HfZr2Pt3Ni3Zn3 (Imm2)

This crystal was built from HfPtNiZn (F-43m) by replacing 66.7% of the Hf by Zr in an ordered pattern.

We optimised the atoms and lattice with plane-wave r2SCAN, keeping the symmetry. For comparison we relaxed it with the hybrid HSE06, PBEsol and the machine-learned potential PET-OMat-S.

Computing times, on virtual CPUs of a shared AMD EPYC server
Method | k-points | One run
r2SCAN | 7×7×7 | 4.3 min on 1 CPU
PBEsol | 7×7×7 | 2.8 min on 1 CPU
r2SCAN+rVV10 | 7×7×7 | 1.8 min on 2 CPUs
HSE06 | 7×7×7 | 2.5 min on 16 CPUs
HSE12s | 7×7×7 | 3.9 min on 16 CPUs
PET-OMat-S | n/a | under 1 s on 1 CPU
One run is the wall time to compute the 12-atom cell from scratch, at fixed geometry with those k-points, plus any analysis of its bands, orbitals and charges, which differs between methods.

A machine-learned potential finds that this structure, once disturbed, distorts and gains at least 25 meV per atom. The properties listed below are for a state with no moment on Ni. HSE06 tends to make a metal's bands too wide and its moments too large, so a GGA is often nearer to measurement. The density of states is a broadened average over interpolated bands, and can be 20% or more from the value at the Fermi level itself.

Orthorhombic, Imm2 (No. 44), with a = 4.411 Å, b = 13.249 Å, c = 6.257 Å
Ni 4d (0, 0.1652, 0.753), 2b (1/2, 0, 0.246)
Zn 4d (0, 0.3325, 0.500), 2a (0, 0, 0.501)
Zr 4d (0, 0.3336, 0.000)
Hf 2a (0, 0, 0.000)
Pt 4d (0, 0.1652, 0.248), 2b (0, 1/2, 0.253)

Property | r2SCAN | HSE06 | PBEsol | PET-OMat-S
Formation energy (eV/atom) | −0.663 | −0.707 | −0.632 | −0.641
Volume per atom (Å³) | 15.24 | 15.32 | 14.98 | 15.56
Bulk modulus (GPa) | n/a | n/a | 179 | n/a
Density of states within 0.4 eV of E_F (states/eV per atom) | 0.60 | 0.49 | 0.63 | n/a

It has no band gap in r2SCAN. It has none in HSE06 or HSE12s either.

At 0 K, r2SCAN finds no imaginary vibration at the zone centre, though PET-OMat-S finds a vibration that is very soft or unstable.